Relaxed structures: KAuS2

In KAuS2, every K atom was replaced by Na or Tl. Each began in the structure of KAuS2, and the atoms and the lattice relaxed within its symmetry.

KAuS2 (Cmcm), relaxed in PBEsol (Quantum ESPRESSO):
{"group": "Cmcm", "cell": {"a": 5.356, "b": 13.266, "c": 6.959}, "sites": [["Au", "4c", 0, 0.4978, 0.75], ["K", "4c", 0, 0.1779, 0.75], ["S", "8f", 0, 0.3816, 0.0036]]}

NaAuS2 (Cmcm), relaxed in HSE06 (VASP):
{"group": "Cmcm", "cell": {"a": 4.636, "b": 13.12, "c": 6.866}, "sites": [["Au", "4c", 0, 0.497, 0.75], ["Na", "4c", 0, 0.1853, 0.75], ["S", "8f", 0, 0.3787, 0.0053]]}

NaAuS2 (Cmcm), relaxed in PBEsol (Quantum ESPRESSO):
{"group": "Cmcm", "cell": {"a": 4.636, "b": 12.833, "c": 6.876}, "sites": [["Au", "4c", 0, 0.4969, 0.25], ["Na", "4c", 0, 0.1817, 0.25], ["S", "8f", 0, 0.3759, 0.5051]]}

NaAuS2 (Cmcm), relaxed in r2SCAN (VASP):
{"group": "Cmcm", "cell": {"a": 4.527, "b": 13.021, "c": 6.887}, "sites": [["Au", "4c", 0, 0.4974, 0.75], ["Na", "4c", 0, 0.1872, 0.75], ["S", "8f", 0, 0.3769, 0.0043]]}

TlAuS2 (Cmcm), relaxed in PBEsol (Quantum ESPRESSO) (doubtful: it relaxed to a cell whose proportions differ from the given one's by over 8%):
{"group": "Cmcm", "cell": {"a": 4.497, "b": 13.837, "c": 6.991}, "sites": [["Au", "4c", 0, 0.4958, 0.75], ["S", "8f", 0, 0.3858, 0.0071], ["Tl", "4c", 0, 0.2026, 0.75]]}

TlAuS2 (Cmcm), relaxed in r2SCAN (VASP):
{"group": "Cmcm", "cell": {"a": 4.621, "b": 14.274, "c": 7.018}, "sites": [["Au", "4c", 0, 0.4969, 0.75], ["S", "8f", 0, 0.3892, 0.0055], ["Tl", "4c", 0, 0.2003, 0.75]]}

TlAuS2 (Cmcm), held on the lattice of KAuS2, relaxed in HSE06 (VASP):
{"group": "Cmcm", "cell": {"a": 5.408, "b": 13.674, "c": 6.958}, "sites": [["Au", "4c", 0, 0.4969, 0.75], ["S", "8f", 0, 0.385, 0.0056], ["Tl", "4c", 0, 0.1856, 0.75]]}

TlAuS2 (Cmcm), held on the lattice of KAuS2, relaxed in PBEsol (Quantum ESPRESSO):
{"group": "Cmcm", "cell": {"a": 5.356, "b": 13.265, "c": 6.959}, "sites": [["Au", "4c", 0, 0.4959, 0.75], ["S", "8f", 0, 0.3808, 0.0069], ["Tl", "4c", 0, 0.1862, 0.75]]}

TlAuS2 (Cmcm), held on the lattice of KAuS2, relaxed in r2SCAN (VASP):
{"group": "Cmcm", "cell": {"a": 5.352, "b": 13.508, "c": 6.982}, "sites": [["Au", "4c", 0, 0.4969, 0.75], ["S", "8f", 0, 0.3826, 0.0051], ["Tl", "4c", 0, 0.1854, 0.75]]}
